Relaxed structures: Ga5P3As2

In Ga5P3As2, every Ga atom was replaced by B, Al or In. Each began in the structure of Ga5P3As2, and the atoms and the lattice relaxed within its symmetry.

B5P3As2 (C2), relaxed in PBEsol (VASP):
{"group": "C2", "cell": {"a": 10.327, "b": 4.622, "c": 7.303, "beta": 134.95}, "sites": [["As", "4c", 0.2002, 0.2493, 0.1023], ["B", "2a", 0, 0.9767, 0], ["B", "4c", 0.0891, 0.5001, 0.7862], ["B", "4c", 0.1959, 0.0113, 0.589], ["P", "2b", 0, 0.2518, 0.5], ["P", "4c", 0.1025, 0.75, 0.3041]]}

Al5P3As2 (C2), held on the lattice of Ga5P3As2, relaxed in r2SCAN (VASP):
{"group": "C2", "cell": {"a": 12.373, "b": 5.536, "c": 8.75, "beta": 134.97}, "sites": [["Al", "2a", 0, 0.9856, 0], ["Al", "4c", 0.0935, 0.5001, 0.7916], ["Al", "4c", 0.1977, 0.007, 0.5936], ["As", "4c", 0.2001, 0.2501, 0.1018], ["P", "2b", 0, 0.25, 0.5], ["P", "4c", 0.102, 0.75, 0.3034]]}

Al5P3As2 (C2), held on the lattice of Ga5P3As2, relaxed in PBEsol (VASP):
{"group": "C2", "cell": {"a": 12.349, "b": 5.526, "c": 8.733, "beta": 134.97}, "sites": [["Al", "2a", 0, 0.9845, 0], ["Al", "4c", 0.0933, 0.5001, 0.7913], ["Al", "4c", 0.1976, 0.0075, 0.5933], ["As", "4c", 0.2, 0.2501, 0.1018], ["P", "2b", 0, 0.2499, 0.5], ["P", "4c", 0.1021, 0.7501, 0.3037]]}
